Relaxed structures: BaPd3Ga2

In BaPd3Ga2, one Pd atom in 18 was replaced by Zn or Au. All runs used one cell of 36 atoms, in which the atoms and the lattice relaxed.

BaPd3Ga2 (P6/mmm), relaxed in r2SCAN:
{"group": "P6/mmm", "cell": {"a": 5.813, "c": 3.947}, "sites": [["Ba", "1a", 0, 0, 0], ["Ga", "2c", "1/3", "2/3", 0], ["Pd", "3g", 0, 0.5, 0.5]]}

BaPd3Ga2 (P6/mmm), relaxed in PBEsol:
{"group": "P6/mmm", "cell": {"a": 5.736, "c": 3.94}, "sites": [["Ba", "1a", 0, 0, 0], ["Ga", "2c", "1/3", "2/3", 0], ["Pd", "3g", 0, 0.5, 0.5]]}

BaPd3Ga2 (P6/mmm), relaxed in HSE06:
{"group": "P6/mmm", "cell": {"a": 5.823, "c": 3.954}, "sites": [["Ba", "1a", 0, 0, 0], ["Ga", "2c", "1/3", "2/3", 0], ["Pd", "3g", 0, 0.5, 0.5]]}

Zn substituting for Pd in BaPd3Ga2 (P6/mmm), 1 in 18, relaxed in r2SCAN:
{"group": "C2/m", "cell": {"a": 16.857, "b": 10.075, "c": 9.819, "beta": 123.43}, "sites": [["Ba", "4i", 0.0824, 0, 0.418], ["Ba", "4i", 0.0853, 0.5, 0.925], ["Ba", "4i", 0.2442, 0, 0.2464], ["Ga", "8j", 0.0819, 0.1683, 0.9119], ["Ga", "8j", 0.0846, 0.3353, 0.4135], ["Ga", "8j", 0.2472, 0.1691, 0.7479], ["Pd", "2a", 0, 0, 0], ["Pd", "4e", 0.25, 0.25, 0], ["Pd", "4f", 0.25, 0.25, 0.5], ["Pd", "4i", 0.1655, 0, 0.8316], ["Pd", "4i", 0.1698, 0.5, 0.3326], ["Pd", "8j", 0.0832, 0.2601, 0.6658], ["Pd", "8j", 0.0845, 0.2495, 0.1651], ["Zn", "2d", 0, 0.5, 0.5]]}

Zn substituting for Pd in BaPd3Ga2 (P6/mmm), 1 in 18, relaxed in PBEsol:
{"group": "C2/m", "cell": {"a": 16.899, "b": 9.88, "c": 9.799, "beta": 124.44}, "sites": [["Ba", "4i", 0.0825, 0, 0.418], ["Ba", "4i", 0.0848, 0.5, 0.9244], ["Ba", "4i", 0.2442, 0, 0.2471], ["Ga", "8j", 0.0818, 0.1682, 0.9118], ["Ga", "8j", 0.0846, 0.3346, 0.4132], ["Ga", "8j", 0.2474, 0.1685, 0.748], ["Pd", "2a", 0, 0, 0], ["Pd", "4e", 0.25, 0.25, 0], ["Pd", "4f", 0.25, 0.25, 0.5], ["Pd", "4i", 0.165, 0, 0.8309], ["Pd", "4i", 0.1691, 0.5, 0.333], ["Pd", "8j", 0.0831, 0.26, 0.6656], ["Pd", "8j", 0.0847, 0.2495, 0.1649], ["Zn", "2d", 0, 0.5, 0.5]]}

Zn substituting for Pd in BaPd3Ga2 (P6/mmm), 1 in 18, relaxed in HSE06:
{"group": "C2/m", "cell": {"a": 16.872, "b": 10.136, "c": 9.828, "beta": 123.4}, "sites": [["Ba", "4i", 0.0825, 0, 0.4184], ["Ba", "4i", 0.0859, 0.5, 0.9261], ["Ba", "4i", 0.2435, 0, 0.246], ["Ga", "8j", 0.0817, 0.1685, 0.9111], ["Ga", "8j", 0.0849, 0.3342, 0.4123], ["Ga", "8j", 0.247, 0.1696, 0.7476], ["Pd", "2a", 0, 0, 0], ["Pd", "4e", 0.25, 0.25, 0], ["Pd", "4f", 0.25, 0.25, 0.5], ["Pd", "4i", 0.1653, 0, 0.831], ["Pd", "4i", 0.1699, 0.5, 0.3319], ["Pd", "8j", 0.0831, 0.2606, 0.6653], ["Pd", "8j", 0.0847, 0.2492, 0.1645], ["Zn", "2d", 0, 0.5, 0.5]]}

Au substituting for Pd in BaPd3Ga2 (P6/mmm), 1 in 18, relaxed in r2SCAN:
{"group": "C2/m", "cell": {"a": 16.836, "b": 10.124, "c": 9.811, "beta": 123.39}, "sites": [["Au", "2d", 0, 0.5, 0.5], ["Ba", "4i", 0.0833, 0, 0.4169], ["Ba", "4i", 0.0837, 0.5, 0.9194], ["Ba", "4i", 0.2481, 0, 0.2493], ["Ga", "8j", 0.0831, 0.1667, 0.9156], ["Ga", "8j", 0.084, 0.3295, 0.4147], ["Ga", "8j", 0.2497, 0.1669, 0.7499], ["Pd", "2a", 0, 0, 0], ["Pd", "4e", 0.25, 0.25, 0], ["Pd", "4f", 0.25, 0.25, 0.5], ["Pd", "4i", 0.1669, 0.5, 0.333], ["Pd", "4i", 0.1672, 0, 0.834], ["Pd", "8j", 0.0837, 0.2499, 0.1653], ["Pd", "8j", 0.0838, 0.2492, 0.6671]]}

Au substituting for Pd in BaPd3Ga2 (P6/mmm), 1 in 18, relaxed in PBEsol:
{"group": "C2/m", "cell": {"a": 16.829, "b": 9.96, "c": 9.77, "beta": 124.1}, "sites": [["Au", "2d", 0, 0.5, 0.5], ["Ba", "4i", 0.0833, 0, 0.417], ["Ba", "4i", 0.0835, 0.5, 0.9195], ["Ba", "4i", 0.248, 0, 0.2494], ["Ga", "8j", 0.083, 0.1667, 0.9153], ["Ga", "8j", 0.0841, 0.3296, 0.4145], ["Ga", "8j", 0.2496, 0.1668, 0.7498], ["Pd", "2a", 0, 0, 0], ["Pd", "4e", 0.25, 0.25, 0], ["Pd", "4f", 0.25, 0.25, 0.5], ["Pd", "4i", 0.1667, 0, 0.8334], ["Pd", "4i", 0.1669, 0.5, 0.3331], ["Pd", "8j", 0.0837, 0.25, 0.6668], ["Pd", "8j", 0.0838, 0.2498, 0.1653]]}

Au substituting for Pd in BaPd3Ga2 (P6/mmm), 1 in 18, relaxed in HSE06:
{"group": "C2/m", "cell": {"a": 16.869, "b": 10.142, "c": 9.831, "beta": 123.37}, "sites": [["Au", "2d", 0, 0.5, 0.5], ["Ba", "4i", 0.0833, 0, 0.4171], ["Ba", "4i", 0.084, 0.5, 0.9202], ["Ba", "4i", 0.2476, 0, 0.2488], ["Ga", "8j", 0.0829, 0.1667, 0.9151], ["Ga", "8j", 0.0842, 0.3298, 0.4142], ["Ga", "8j", 0.2494, 0.1673, 0.7496], ["Pd", "2a", 0, 0, 0], ["Pd", "4e", 0.25, 0.25, 0], ["Pd", "4f", 0.25, 0.25, 0.5], ["Pd", "4i", 0.1668, 0, 0.8331], ["Pd", "4i", 0.1673, 0.5, 0.3326], ["Pd", "8j", 0.0837, 0.2503, 0.6669], ["Pd", "8j", 0.0838, 0.2498, 0.1652]]}
